Computed properties of AuAgAl4 (Cccm)

AuAgAl4 was built from AuCuAl4 (Cccm; itself made from Al2Cu by substitution) by replacing Cu by Ag.

Method
We optimised the atoms and lattice with plane-wave PBEsol in VASP, keeping the symmetry. For comparison we relaxed it with the machine-learned potential PET-OMat-S.

Computing times, on virtual CPUs of a shared server
Method | k-points | One run
PBEsol (VASP) | 8×8×4 | 3.2 min on 2 CPUs
PET-OMat-S | n/a | under 1 s on 1 CPU
One run is the wall time to compute the 12-atom cell from scratch, at fixed geometry with those k-points, plus any analysis of its bands, orbitals and charges, which differs between methods.

A machine-learned potential finds that this structure, once disturbed, distorts and gains at least 28 meV per atom. The density of states is a broadened average over interpolated bands, and can be 20% or more from the value at the Fermi level itself.

Structure
data_AuAgAl4
_symmetry_space_group_name_H-M 'Cccm'
_symmetry_Int_Tables_number 66
_cell_length_a 5.361
_cell_length_b 8.687
_cell_length_c 8.856
_cell_angle_alpha 90
_cell_angle_beta 90
_cell_angle_gamma 90
loop_
_atom_site_label
_atom_site_fract_x
_atom_site_fract_y
_atom_site_fract_z
Al1 0.258 0.5977 0
Al2 0.25 0.25 0.1491
Ag1 0 0.5 0.25
Au1 0 0 0.25

Properties
Formation energy (eV/atom): PBEsol gives −0.131, PET-OMat-S gives −0.088
Volume per atom (Å³): PBEsol gives 17.18, PET-OMat-S gives 17.78
Bulk modulus (GPa): PET-OMat-S gives 87
Density of states within 0.4 eV of E_F (states/eV per atom): PBEsol gives 0.34

It has no band gap in PBEsol. The force field EAM has no result, as it relaxes the crystal to another structure.

Stability
At 0 K, PET-OMat-S finds a vibration that is very soft or unstable.